Computed properties of SiMnSe4 (C2/m)

SiMnSe4 was derived from TiMnSe4 (C2/m) by replacing Ti by Si.

Structure relaxed by r2SCAN+rVV10 in our DFT code. Relaxed separately: rVV10 (our DFT code) and optPBE-vdW (VASP).

Computing times, on virtual CPUs of a shared AMD EPYC server
Method | k-points | One run
r2SCAN+rVV10 (our DFT code) | 11×7×11 | 2.7 min on 2 CPUs
rVV10 (our DFT code) | 11×7×11 | 71 s on 2 CPUs
optPBE-vdW (VASP) | 11×7×11 | not given
r2SCAN (our DFT code) | 11×7×11 | 1.8 min on 2 CPUs
HSE06 (our DFT code) | 9×6×9 | 65 s on 16 CPUs
PBEsol+DMFT (w2dynamics) | 10×6×10 | not given
One run is the wall time to compute the 6-atom cell from scratch, at fixed geometry with those k-points, plus any analysis of its bands, orbitals and charges, which differs between methods. DMFT's k-points and times are for primitive cells, which can have fewer atoms, and one run covers its bands and all the iterations of its loop.

r2SCAN+rVV10 tends to overstate a metal's moments. The formation energy's elemental references include antiferromagnetic fcc Mn. optPBE-vdW is a nonlocal van der Waals functional whose exchange was fitted to molecular dimers. The density of states is a broadened average over interpolated bands, and can be 20% or more from the value at the Fermi level itself. Bulk SiMnSe4 was computed with parallel spins. At its relaxed geometry under rVV10, the lower of two antiparallel starts ends within 15 meV per magnetic atom, so the true order is left open.

data_SiMnSe4
_symmetry_space_group_name_H-M 'C2/m'
_symmetry_Int_Tables_number 12
_cell_length_a 13.492
_cell_length_b 3.49
_cell_length_c 6.115
_cell_angle_alpha 90
_cell_angle_beta 116.69
_cell_angle_gamma 90
loop_
_atom_site_label
_atom_site_fract_x
_atom_site_fract_y
_atom_site_fract_z
Si1 0 0.5 0.5
Mn1 0 0 0
Se1 0.1169 0 0.4501
Se2 0.3835 0 0.0566

At 0 K, rVV10 finds no imaginary vibration at the zone centre.

Formation energy (eV/atom): r2SCAN+rVV10 gives −0.554, rVV10 gives −0.348, optPBE-vdW gives −0.392
Spin moment per atom (μB): r2SCAN+rVV10 gives 0.49, rVV10 gives 0.47, optPBE-vdW gives 0.47
Volume per atom (Å³): r2SCAN+rVV10 gives 21.44, rVV10 gives 21.55, optPBE-vdW gives 22.33
Bulk modulus (GPa): r2SCAN+rVV10 gives 36, rVV10 gives 41
Density of states at E_F (states/eV per atom): r2SCAN+rVV10 gives 0.13, rVV10 gives 0.24, optPBE-vdW gives 0.24
Shear modulus (GPa): r2SCAN+rVV10 gives 22, rVV10 gives 21

It has no band gap in r2SCAN+rVV10, and the states at the Fermi level are mainly Se p. It has none in HSE06 either. Dynamical mean-field theory (PBEsol+DMFT in w2dynamics; U = 6 eV and J = 0.76 eV on Mn d; a static U of 3 eV on Se p) describes the paramagnet at 600 K. Such results depend on U and J, and some true Mott insulators stay metals. The paramagnet is a metal whose carriers scatter strongly off the large moments of Mn, so no mass enhancement is given. It has unscreened d moments of up to 3.1 μB.